Relaxed structures: CaZr3N4

In CaZr3N4, one Zr atom in 18 (site 2 of 2) was replaced by Ti or Hf. All runs used one cell of 48 atoms, in which the atoms and the lattice relaxed.

CaZr3N4 (P63/mmc), relaxed in HSE06:
{"group": "P6_3/mmc", "cell": {"a": 3.252, "c": 21.801}, "sites": [["Ca", "2d", "1/3", "2/3", 0.75], ["N", "4e", 0, 0, 0.1757], ["N", "4f", "1/3", "2/3", 0.5611], ["Zr", "2a", 0, 0, 0], ["Zr", "4f", "1/3", "2/3", 0.1216]]}

Ti substituting for Zr (site 2 of 2) in CaZr3N4 (P63/mmc), 1 in 18, relaxed in r2SCAN:
{"group": "P31m", "cell": {"a": 5.639, "c": 21.825}, "sites": [["Ca", "1a", 0, 0, 0.2501], ["Ca", "2b", "1/3", "2/3", 0.2507], ["Ca", "3c", 0, 0.3337, 0.7485], ["N", "1a", 0, 0, 0.0606], ["N", "1a", 0, 0, 0.4391], ["N", "2b", "1/3", "2/3", 0.0608], ["N", "2b", "1/3", "2/3", 0.4407], ["N", "3c", 0, 0.3272, 0.5624], ["N", "3c", 0, 0.3336, 0.9382], ["N", "3c", 0, 0.6663, 0.3246], ["N", "3c", 0, 0.6668, 0.8227], ["N", "3c", 0, 0.6668, 0.1763], ["N", "3c", 0, 0.6824, 0.6742], ["Ti", "1a", 0, 0, 0.6276], ["Zr", "1a", 0, 0, 0.8772], ["Zr", "2b", "1/3", "2/3", 0.62], ["Zr", "2b", "1/3", "2/3", 0.8768], ["Zr", "3c", 0, 0.3304, 0.3791], ["Zr", "3c", 0, 0.3338, 0.122], ["Zr", "3c", 0, 0.666, 0.9995], ["Zr", "3c", 0, 0.6753, 0.5015]]}

Ti substituting for Zr (site 2 of 2) in CaZr3N4 (P63/mmc), 1 in 18, relaxed in PBEsol:
{"group": "P31m", "cell": {"a": 5.597, "c": 21.655}, "sites": [["Ca", "1a", 0, 0, 0.2502], ["Ca", "2b", "1/3", "2/3", 0.2507], ["Ca", "3c", 0, 0.3334, 0.7485], ["N", "1a", 0, 0, 0.0605], ["N", "1a", 0, 0, 0.4396], ["N", "2b", "1/3", "2/3", 0.0606], ["N", "2b", "1/3", "2/3", 0.4408], ["N", "3c", 0, 0.3267, 0.5624], ["N", "3c", 0, 0.3336, 0.9383], ["N", "3c", 0, 0.6663, 0.3244], ["N", "3c", 0, 0.6668, 0.1766], ["N", "3c", 0, 0.6669, 0.8223], ["N", "3c", 0, 0.6813, 0.6744], ["Ti", "1a", 0, 0, 0.6262], ["Zr", "1a", 0, 0, 0.8771], ["Zr", "2b", "1/3", "2/3", 0.6206], ["Zr", "2b", "1/3", "2/3", 0.8769], ["Zr", "3c", 0, 0.3312, 0.3791], ["Zr", "3c", 0, 0.3336, 0.122], ["Zr", "3c", 0, 0.6663, 0.9995], ["Zr", "3c", 0, 0.673, 0.5016]]}

Ti substituting for Zr (site 2 of 2) in CaZr3N4 (P63/mmc), 1 in 18, relaxed in HSE06:
{"group": "P31m", "cell": {"a": 5.615, "c": 21.755}, "sites": [["Ca", "1a", 0, 0, 0.2498], ["Ca", "2b", "1/3", "2/3", 0.2508], ["Ca", "3c", 0, 0.3339, 0.7489], ["N", "1a", 0, 0, 0.0602], ["N", "1a", 0, 0, 0.4383], ["N", "2b", "1/3", "2/3", 0.0613], ["N", "2b", "1/3", "2/3", 0.4405], ["N", "3c", 0, 0.3263, 0.5626], ["N", "3c", 0, 0.3344, 0.9381], ["N", "3c", 0, 0.6662, 0.8229], ["N", "3c", 0, 0.6662, 0.3249], ["N", "3c", 0, 0.6669, 0.176], ["N", "3c", 0, 0.6855, 0.6738], ["Ti", "1a", 0, 0, 0.6288], ["Zr", "1a", 0, 0, 0.8785], ["Zr", "2b", "1/3", "2/3", 0.6188], ["Zr", "2b", "1/3", "2/3", 0.877], ["Zr", "3c", 0, 0.3295, 0.3795], ["Zr", "3c", 0, 0.3353, 0.1215], ["Zr", "3c", 0, 0.663, 0.9995], ["Zr", "3c", 0, 0.6774, 0.5015]]}

Hf substituting for Zr (site 2 of 2) in CaZr3N4 (P63/mmc), 1 in 18, relaxed in r2SCAN:
{"group": "P31m", "cell": {"a": 5.654, "c": 21.868}, "sites": [["Ca", "1a", 0, 0, 0.2498], ["Ca", "2b", "1/3", "2/3", 0.2502], ["Ca", "3c", 0, 0.3342, 0.75], ["Hf", "1a", 0, 0, 0.624], ["N", "1a", 0, 0, 0.0609], ["N", "1a", 0, 0, 0.4383], ["N", "2b", "1/3", "2/3", 0.061], ["N", "2b", "1/3", "2/3", 0.4396], ["N", "3c", 0, 0.3282, 0.5616], ["N", "3c", 0, 0.3334, 0.9389], ["N", "3c", 0, 0.6665, 0.3241], ["N", "3c", 0, 0.6667, 0.8237], ["N", "3c", 0, 0.6667, 0.176], ["N", "3c", 0, 0.6713, 0.6755], ["Zr", "1a", 0, 0, 0.878], ["Zr", "2b", "1/3", "2/3", 0.6209], ["Zr", "2b", "1/3", "2/3", 0.8779], ["Zr", "3c", 0, 0.331, 0.3782], ["Zr", "3c", 0, 0.3335, 0.122], ["Zr", "3c", 0, 0.6665, 0.9999], ["Zr", "3c", 0, 0.6713, 0.5001]]}

Hf substituting for Zr (site 2 of 2) in CaZr3N4 (P63/mmc), 1 in 18, relaxed in PBEsol:
{"group": "P31m", "cell": {"a": 5.612, "c": 21.7}, "sites": [["Ca", "1a", 0, 0, 0.2499], ["Ca", "2b", "1/3", "2/3", 0.2501], ["Ca", "3c", 0, 0.334, 0.75], ["Hf", "1a", 0, 0, 0.6233], ["N", "1a", 0, 0, 0.0608], ["N", "1a", 0, 0, 0.4389], ["N", "2b", "1/3", "2/3", 0.0608], ["N", "2b", "1/3", "2/3", 0.4395], ["N", "3c", 0, 0.3293, 0.5614], ["N", "3c", 0, 0.3334, 0.939], ["N", "3c", 0, 0.6665, 0.3238], ["N", "3c", 0, 0.6667, 0.1763], ["N", "3c", 0, 0.6667, 0.8234], ["N", "3c", 0, 0.6703, 0.6759], ["Zr", "1a", 0, 0, 0.878], ["Zr", "2b", "1/3", "2/3", 0.6213], ["Zr", "2b", "1/3", "2/3", 0.8779], ["Zr", "3c", 0, 0.3321, 0.3782], ["Zr", "3c", 0, 0.3334, 0.1219], ["Zr", "3c", 0, 0.6666, 0.9999], ["Zr", "3c", 0, 0.669, 0.5001]]}

Hf substituting for Zr (site 2 of 2) in CaZr3N4 (P63/mmc), 1 in 18, relaxed in HSE06:
{"group": "P31m", "cell": {"a": 5.631, "c": 21.801}, "sites": [["Ca", "1a", 0, 0, 0.2494], ["Ca", "2b", "1/3", "2/3", 0.2502], ["Ca", "3c", 0, 0.3345, 0.7502], ["Hf", "1a", 0, 0, 0.6243], ["N", "1a", 0, 0, 0.0609], ["N", "1a", 0, 0, 0.4374], ["N", "2b", "1/3", "2/3", 0.0612], ["N", "2b", "1/3", "2/3", 0.4396], ["N", "3c", 0, 0.3285, 0.5616], ["N", "3c", 0, 0.3335, 0.9388], ["N", "3c", 0, 0.6663, 0.3244], ["N", "3c", 0, 0.6665, 0.8241], ["N", "3c", 0, 0.6668, 0.1757], ["N", "3c", 0, 0.6707, 0.6753], ["Zr", "1a", 0, 0, 0.8787], ["Zr", "2b", "1/3", "2/3", 0.6202], ["Zr", "2b", "1/3", "2/3", 0.8784], ["Zr", "3c", 0, 0.3292, 0.3786], ["Zr", "3c", 0, 0.3339, 0.1215], ["Zr", "3c", 0, 0.6658, 0.9999], ["Zr", "3c", 0, 0.6753, 0.5]]}
